Computed properties of Cd2SnS2Te (P-3m1)

Cd2SnS2Te was derived from Pb2SnS2Te (P-3m1; itself made from PbS by substitution) by replacing Pb by Cd.

How was it computed?
r2SCAN: meta-GGA DFT (VASP), gave the structure
PBEsol: plane-wave DFT (VASP), relaxed for itself
PET-OMAD-S: machine-learned potential, relaxed for itself
TASK: meta-GGA DFT (VASP), at the r2SCAN geometry

Computing times, on virtual CPUs of a shared AMD EPYC server
Method | k-points | One run
r2SCAN (VASP) | 10×10×4 | not given
r2SCAN (GPAW) | 10×10×4 | 1.9 min on 8 CPUs
PBEsol (VASP) | 10×10×4 | not given
TPSS (VASP) | 10×10×4 | not given
TASK (VASP) | 10×10×4 | not given
HSE06 (VASP) | 10×10×4 | not given
PET-OMAD-S | n/a | under 1 s on 1 CPU
One run is the wall time to compute the 6-atom cell from scratch, at fixed geometry with those k-points, plus any analysis of its bands, orbitals and charges, which differs between methods. HSE06 (VASP) takes its exact exchange from every second k-point along each axis.

A machine-learned potential finds that this structure, once disturbed, distorts and gains at least 49 meV per atom. Spin-orbit coupling is left out of the properties listed below, though the crystal holds Te. The formation energy's elemental references include the S8 molecule. TASK is a meta-GGA for band gaps, whose exchange depends strongly on the kinetic energy density, with LDA correlation. The density of states is a broadened average over interpolated bands, and can be 20% or more from the value at the Fermi level itself.

Where are the atoms?
The crystal is trigonal (P-3m1). Its primitive cell in fractional coordinates:
a, b, c = 4.117, 4.117, 9.923 Å; α, β, γ = 90°, 90°, 120°
S 0.6667 0.3333 0.1683
S 0.3333 0.6667 0.8317
Sn 0 0 0
Te 0 0 0.5
Cd 0.6667 0.3333 0.6823
Cd 0.3333 0.6667 0.3177

What does the calculation predict?
Band gap (eV): r2SCAN gives 0.00, PBEsol gives 0.00, TASK gives 0.24
Formation energy (eV/atom): r2SCAN gives −0.479, PBEsol gives −0.402, PET-OMAD-S gives −0.406
Volume per atom (Å³): r2SCAN gives 24.28, PBEsol gives 23.41, PET-OMAD-S gives 23.34
Bulk modulus (GPa): PET-OMAD-S gives 63
Density of states at E_F (states/eV per atom): r2SCAN gives 0.10, PBEsol gives 0.15

It has no band gap in r2SCAN, and the states at the Fermi level are mainly Te p and S p.

What is known of its stability?
At 0 K, PET-OMAD-S finds no imaginary vibration in a supercell of 24 atoms.